Tetragonal ScNiCu from first principles

The starting structure is a calculated one from the Alexandria database (agm003159466).

Method
Structure relaxed by r2SCAN in our DFT code. Also run on that structure: the hybrid HSE06 (our DFT code). Relaxed separately: PBEsol (our DFT code) and the machine-learned potential PET-OMat-S.

Computing times, on virtual CPUs of a shared AMD EPYC server
Method | k-points | One run
r2SCAN (our DFT code) | 13×13×13 | 55 s on 1 CPU
r2SCAN (VASP) | 13×13×13 | not given
PBEsol (our DFT code) | 13×13×13 | 34 s on 1 CPU
HLE17 (VASP) | 13×13×13 | not given
r2SCAN (our DFT code, second run) | 13×13×13 | 30 s on 1 CPU
HSE06 (our DFT code) | 12×12×12 | 44 s on 8 CPUs
PET-OMat-S | n/a | under 1 s on 1 CPU
PBEsol+DMFT (w2dynamics) | 12×12×12 | not given
One run is the wall time to compute the 3-atom cell from scratch, at fixed geometry with those k-points, plus any analysis of its bands, orbitals and charges, which differs between methods. DMFT's k-points and times are for primitive cells, which can have fewer atoms, and one run covers its bands and all the iterations of its loop.

The properties listed below are for a state with no moment on Ni. The Fermi velocity is from interpolated bands, which at times puts it 10 to 20% too low. HSE06 tends to make a metal's bands too wide and its moments too large, so a GGA is often nearer to measurement. The density of states is a broadened average over interpolated bands, and can be 20% or more from the value at the Fermi level itself.

Properties
Property | Method and value
Formation energy (eV/atom) | r2SCAN gives −0.270, PBEsol gives −0.292, PET-OMat-S gives −0.313
Volume per atom (Å³) | r2SCAN gives 14.26, PBEsol gives 13.97, PET-OMat-S gives 14.53
Bulk modulus (GPa) | PBEsol gives 127, PET-OMat-S gives 111
Density of states at E_F (states/eV per atom) | r2SCAN gives 0.71, HSE06 gives 0.52, PBEsol gives 0.74
Shear modulus (GPa) | PBEsol gives 33, PET-OMat-S gives 36
Highest phonon at Γ (cm⁻¹) | PBEsol gives 266, PET-OMat-S gives 255
Mean Fermi velocity (10⁵ m/s) | r2SCAN gives 3.4, HSE06 gives 4.7, PBEsol gives 3.3

It has no band gap in r2SCAN, and the states at the Fermi level are mainly Sc d and Ni d. It has none in HSE06 either. Dynamical mean-field theory (PBEsol+DMFT in w2dynamics; U = 8.5 eV and J = 0.93 eV on Ni d) describes the paramagnet at 600 K. Such results depend on U and J. The paramagnet is a Fermi liquid. It has a mass enhancement of 1.2 and no large unscreened d moment.

Stability
At 0 K, PBEsol finds no imaginary vibration at the zone centre, though PET-OMat-S finds it unstable, with imaginary vibration in a supercell of 24 atoms (down to 30i cm⁻¹).

Structure
Tetragonal, I4mm (No. 107), with a = 3.200 Å, c = 8.351 Å
Sc 2a (0, 0, 0.000)
Ni 2a (0, 0, 0.332)
Cu 2a (0, 0, 0.683)